Magnetic moments of Sr5Cr2BiO10 (I4/mmm)

The starting structure is that of Sr5Ni2BiO10 (I4/mmm), with Ni replaced by Cr.

Method
VASP relaxed the atoms and the lattice in PBE+U, with PBE PAW potentials (O, Cr_pv, Sr_sv, Bi), a 520 eV cutoff, Gaussian smearing of 0.05 eV, U = 3.7 eV on Cr d and 4×4×4 k-points along the computed cell's own vectors. r2SCAN was run once at that geometry, with no U, from the same starting spins. Its potential for Cr has the 3p shell in the core. The spins are collinear and spin–orbit coupling is left out, so no moment has an orbital part. An atom's moment is the part within a sphere round it, so the atoms' moments needn't add up to the cell's. In a test, such moments on V to Ni lay typically 0.2 to 0.4 μB from measured ordered moments. In a test, a search of spin orders like the one below ended with antiparallel spins for three in four known antiferromagnets, and with parallel ones for seven in eight ferromagnets.

Computing times, on virtual CPUs of a shared Intel Xeon server
Method | k-points | Work | Runs | Total CPU time
PBE+U (VASP) | 4×4×4 | 1 cell of 18 atoms, relaxed | 6 | 2.3 h
r2SCAN (VASP) | 4×4×4 | 1 cell of 18 atoms, fixed geometry | 1 | 35 min
A total includes any relaxation, mostly from another method's geometry, and further runs for band edges, spin states, other properties or references, whose cells and meshes can differ.

A machine-learned potential finds that the relaxed structure, once disturbed, distorts and gains about 37 meV per atom or more. In a metal, r2SCAN tends to overstate moments. The PBE+U formation energy is against the pure elements, each relaxed by the same method but with no U on Cr. It includes the fitted corrections of Wang et al. (2021) that the Materials Project uses: −0.687 eV for each O and −1.999 eV for each Cr. In a test on known compounds, such values lay typically 0.05 eV per atom from measured enthalpies, and over 0.18 in one case of ten. It doesn't show whether the crystal is stable against other compounds.

Structure
The crystal is tetragonal (I4/mmm). Its 18-atom cell in POSCAR format:
Sr5Cr2BiO10
1.0
0 -5.3975 0
-5.3975 0 0
2.6988 -2.6988 -8.9685
O Cr Sr Bi
10 2 5 1
Direct
0.5 0 0.5
0 0.5 0.5
0.5 0.5 0.5
0 0 0.5
0.8648 0.1352 0.2703
0.1352 0.8648 0.7297
0.3719 0.6281 0.2561
0.6281 0.3719 0.7439
0 0.5 0
0.5 0 0
0.2475 0.7525 0.505
0.7525 0.2475 0.495
0 0 0
0.3528 0.1472 0.2943
0.8528 0.6472 0.2943
0.6472 0.8528 0.7057
0.1472 0.3528 0.7057
0.5 0.5 0

Spin moments in μB, in the same order of atoms:
PBE+U: 0.00 0.00 0.00 0.00 0.02 −0.02 −0.01 0.01 0.00 0.00 2.52 −2.52 0.00 0.00 0.00 0.00 0.00 0.00
r2SCAN: 0.00 0.00 0.00 0.00 0.01 −0.01 −0.01 0.01 0.00 0.00 2.34 −2.33 0.00 0.00 0.00 0.00 0.00 0.00

Results
Net spin moment of the 18-atom cell: PBE+U gives 0.00 μB, r2SCAN gives 0.01 μB
Formation energy: PBE+U gives −2.673 eV/atom
Volume: PBE+U gives 14.52 Å³ per atom

In PBE+U the state given has antiparallel spins that cancel, and no gap or one of under 0.1 eV. Its spins started with sizes of 4 μB on Cr. The crystal was first relaxed from a start with parallel spins, and one other pattern of signs was then tried at that geometry. That lay 15 meV per atom of Cr below the first state, so it was relaxed in its turn and is the one given. The first had parallel spins, with a net moment of 5.00 μB for this cell. An order that wasn't tried may lie lower. The relaxation kept the symmetry of the atoms and their starting spins. Any distortions of under 0.02 Å were then averaged out.